Relaxed structures: MgAgF3

Superlattices of MgAgF3 and MgRbF3 were built with (001) interfaces. Each has n planes of Ag and then n of Rb, and n was varied. Indices refer to the conventional cell of the ordered crystal (Pm-3m). Each stands free: its atoms and lattice relaxed, so the two kinds of layer share one in-plane lattice. The two pure crystals are given unstrained, in the same structure.

MgAgF3 (Pm-3m), unstable to distortion according to a learned potential, relaxed in PBE (VASP):
{"group": "Pm-3m", "cell": {"a": 3.978}, "sites": [["Ag", "1b", 0.5, 0.5, 0.5], ["F", "3d", 0, 0, 0.5], ["Mg", "1a", 0, 0, 0]]}

Mg2RbAgF6 (P4/mmm), 2 + 2 superlattice, relaxed in PBE (VASP):
{"group": "P4/mmm", "cell": {"a": 4.051, "c": 16.204}, "sites": [["Ag", "2h", 0.5, 0.5, 0.3798], ["F", "2e", 0, 0.5, 0.5], ["F", "2f", 0, 0.5, 0], ["F", "2g", 0, 0, 0.1288], ["F", "2g", 0, 0, 0.3787], ["F", "4i", 0, 0.5, 0.2584], ["Mg", "1a", 0, 0, 0], ["Mg", "1b", 0, 0, 0.5], ["Mg", "2g", 0, 0, 0.2571], ["Rb", "2h", 0.5, 0.5, 0.1295]]}
